Crystal record: Nb6PtGa (I4/mmm)

The starting structure is a calculated one from the Alexandria database (agm005820954).

Structure relaxed by r2SCAN in our DFT code. Also run on that structure: the hybrid HSE06 (our DFT code). Relaxed separately: PBEsol (our DFT code) and the machine-learned potential PET-MAD-S 1.6.

Computing times, on virtual CPUs of a shared AMD EPYC server
Method | k-points | One run
r2SCAN (our DFT code) | 8×8×8 | 50 s on 1 CPU
r2SCAN (VASP) | 8×8×8 | not given
PBEsol (our DFT code) | 8×8×8 | 39 s on 1 CPU
r2SCAN+SOC (our DFT code) | 8×8×8 | 58 s on 2 CPUs
HSE06 (our DFT code) | 8×8×8 | 59 s on 12 CPUs
HSE12s (our DFT code) | 8×8×8 | 41 s on 12 CPUs
PET-MAD-S 1.6 | n/a | under 1 s on 1 CPU
One run is the wall time to compute the 8-atom cell from scratch, at fixed geometry with those k-points, plus any analysis of its bands, orbitals and charges, which differs between methods.

HSE06 tends to make a metal's bands too wide and its moments too large, so a GGA is often nearer to measurement. The density of states is a broadened average over interpolated bands, and can be 20% or more from the value at the Fermi level itself.

The crystal is tetragonal, I4/mmm (No. 139), with a = 4.789 Å, c = 12.044 Å. Its sites are Ga 2b (0, 0, 1/2); Nb 4e (0, 0, 0.2555), 8g (0, 1/2, 0.1242); Pt 2a (0, 0, 0).

Formation energy (eV/atom): r2SCAN gives −0.274, PBEsol gives −0.255, PET-MAD-S 1.6 gives −0.298
Volume per atom (Å³): r2SCAN gives 17.26, PBEsol gives 16.85, PET-MAD-S 1.6 gives 17.37
Bulk modulus (GPa): PBEsol gives 194, PET-MAD-S 1.6 gives 169
Density of states at E_F (states/eV per atom): r2SCAN gives 0.86, HSE06 gives 0.67, PBEsol gives 0.90
Shear modulus (GPa): PBEsol gives 46, PET-MAD-S 1.6 gives 51
Debye temperature from elasticity (K): PBEsol gives 278, PET-MAD-S 1.6 gives 294
Highest phonon at Γ (cm⁻¹): PBEsol gives 244, PET-MAD-S 1.6 gives 261

It has no band gap in r2SCAN, and the states at the Fermi level are mainly Nb d. It has none in HSE06 or HSE12s either.

At 0 K, PBEsol finds no imaginary vibration at the zone centre.